Crystal record: La2SeS3 (Pc)

This crystal was modelled from LaSe2 (P21/c) by replacing 75% of the Se by S in an ordered pattern.

How was it computed?
We optimised the atoms and lattice with plane-wave HSE06 in VASP, keeping the symmetry. For comparison we relaxed it with r2SCAN (VASP) and the machine-learned potential MACE-MPA-0.

Computing times, on virtual CPUs of a shared Intel Xeon server
Method | k-points | One run
HSE06 (VASP) | 2×3×2 | 6.6 min on 16 CPUs
r2SCAN (VASP) | 3×6×3 | 2.8 min on 8 CPUs
MS1 (VASP) | 3×6×3 | 4.1 min on 2 CPUs
r2SCANh (VASP) | 2×3×2 | 2.8 min on 16 CPUs
MACE-MPA-0 | n/a | under 1 s on 1 CPU
One run is the wall time to compute the 12-atom cell from scratch, at fixed geometry with those k-points, plus any analysis of its bands, orbitals and charges, which differs between methods. Semilocal runs correct the energies, forces and stresses of HSE06 (VASP) for a coarse k-mesh, and a single run's time leaves them out.

The formation energy's elemental references include the S8 molecule. The HSE06 k-mesh is coarse, which can put its gap about 0.1 eV off.

Where are the atoms?
data_La2SeS3
_symmetry_space_group_name_H-M 'Pc'
_symmetry_Int_Tables_number 7
_cell_length_a 8.282
_cell_length_b 4.149
_cell_length_c 8.274
_cell_angle_alpha 90
_cell_angle_beta 90.19
_cell_angle_gamma 90
loop_
_atom_site_label
_atom_site_fract_x
_atom_site_fract_y
_atom_site_fract_z
S1 0.1341 0.4885 0.1259
S2 0.8656 0.0133 0.8736
S3 0.4971 0.3909 0.3894
Se1 0.5029 0.0701 0.6122
La1 0.2186 0.0413 0.871
La2 0.7817 0.466 0.128

What does the calculation predict?
Property | HSE06 | r2SCAN | MACE-MPA-0
Band gap (eV) | 0.85 | 0.51 | n/a
Formation energy (eV/atom) | −2.038 | −2.134 | −1.846
Volume per atom (Å³) | 23.69 | 23.93 | 23.83
Bulk modulus (GPa) | n/a | n/a | 72

In HSE06 the gap is indirect; the conduction edge is mainly La d. PBEsol in the program VASP disagrees on the band gap, giving 0.00 eV. Local-orbital vdW-DF-cx in the program SIESTA disagrees on the band gap, giving 0.12 eV. PBEsol in the program GPAW has no result, as it didn't converge within the allowed steps.

What is known of its stability?
At 0 K, MACE-MPA-0 finds no imaginary vibration in a supercell of 24 atoms. Its HSE06 energy of mixing from LaSe2 and LaS2 in the P21/c structure is +3 meV/atom.